Cubic Pt2WGa from first principles

Pt2WGa was built from Co2MnGa (Fm-3m) by replacing Co by Pt, then replacing Mn by W.

VASP relaxed the cell in PBEsol, with PBE PAW potentials (Ga_d, W_sv, Pt), a 500 eV cutoff, Gaussian smearing of 0.1 eV. A copy was also relaxed with the machine-learned potential SevenNet-0.

Computing times, on virtual CPUs of a shared server
Method | k-points | One run
PBEsol (VASP) | 11×11×11 | not given
MS2 (GPAW) | 11×11×11 | 3.3 min on 2 CPUs
SevenNet-0 | n/a | under 1 s on 1 CPU
One run is the wall time to compute the 4-atom cell from scratch, at fixed geometry with those k-points, plus any analysis of its bands, orbitals and charges, which differs between methods.

A machine-learned potential finds that this structure, once disturbed, distorts and gains at least 279 meV per atom. The density of states is a broadened average over interpolated bands, and can be 20% or more from the value at the Fermi level itself. The Fermi velocity is from interpolated bands, which at times puts it 10 to 20% too low.

Cubic, Fm-3m (No. 225), with a = 6.260 Å
W 4b (0, 0, 1/2)
Pt 8c (1/4, 1/4, 1/4)
Ga 4a (0, 0, 0)

At 0 K, PBEsol finds it unstable against strain.

Property | PBEsol | SevenNet-0
Formation energy (eV/atom) | 0.012 | −0.233
Volume per atom (Å³) | 15.33 | 15.98
Density of states at E_F (states/eV per atom) | 0.80 | n/a
Highest phonon at Γ (cm⁻¹) | n/a | 135
Mean Fermi velocity (10⁵ m/s) | 4.5 | n/a

It has no band gap in PBEsol, and the states at the Fermi level are mainly W d and Pt d.